Relaxed structures: MgPd3

The amount of Ce in MgPd3 was varied, by putting it in place of one Mg atom in cells of 36 and 16 atoms. In each cell the atoms and the lattice relaxed.

MgPd3 (Pm-3m), relaxed in revPBE (GPAW):
{"group": "Pm-3m", "cell": {"a": 3.999}, "sites": [["Mg", "1a", 0, 0, 0], ["Pd", "3c", 0, 0.5, 0.5]]}

Ce substituting for Mg in MgPd3 (Pm-3m), 11.1% Ce, relaxed in r2SCAN (our DFT code):
{"group": "R-3", "cell": {"a": 9.688, "c": 20.554}, "sites": [["Ce", "3a", 0, 0, 0], ["Mg", "6c", 0, 0, 0.3337], ["Mg", "18f", 0.0005, 0.3352, 0.2228], ["Pd", "9e", 0, 0.5, 0], ["Pd", "18f", 0.0011, 0.8308, 0.8869], ["Pd", "18f", 0.0013, 0.8345, 0.2226], ["Pd", "18f", 0.0021, 0.1674, 0.4446], ["Pd", "18f", 0.005, 0.5032, 0.3331]]}

Ce substituting for Mg in MgPd3 (Pm-3m), 11.1% Ce, relaxed in PBE (our DFT code):
{"group": "R-3", "cell": {"a": 9.779, "c": 20.745}, "sites": [["Ce", "3a", 0, 0, 0], ["Mg", "6c", 0, 0, 0.3336], ["Mg", "18f", 0.0003, 0.3351, 0.2229], ["Pd", "9e", 0, 0.5, 0], ["Pd", "18f", 0.0011, 0.8309, 0.8869], ["Pd", "18f", 0.0012, 0.8345, 0.2226], ["Pd", "18f", 0.002, 0.1673, 0.4446], ["Pd", "18f", 0.0049, 0.5031, 0.3332]]}

Ce substituting for Mg in MgPd3 (Pm-3m), 25% Ce, relaxed in r2SCAN (our DFT code):
{"group": "Im-3m", "cell": {"a": 7.963}, "sites": [["Ce", "2a", 0, 0, 0], ["Mg", "6b", 0, 0, 0.5], ["Pd", "24h", 0, 0.2531, 0.2531]]}

Ce substituting for Mg in MgPd3 (Pm-3m), 25% Ce, relaxed in PBE (our DFT code):
{"group": "Im-3m", "cell": {"a": 8.036}, "sites": [["Ce", "2a", 0, 0, 0], ["Mg", "6b", 0, 0, 0.5], ["Pd", "24h", 0, 0.253, 0.253]]}

Ce substituting for Mg in MgPd3 (Pm-3m), 25% Ce, relaxed in revPBE (GPAW):
{"group": "Im-3m", "cell": {"a": 8.096}, "sites": [["Ce", "2a", 0, 0, 0], ["Mg", "6b", 0, 0, 0.5], ["Pd", "24h", 0, 0.2532, 0.2532]]}
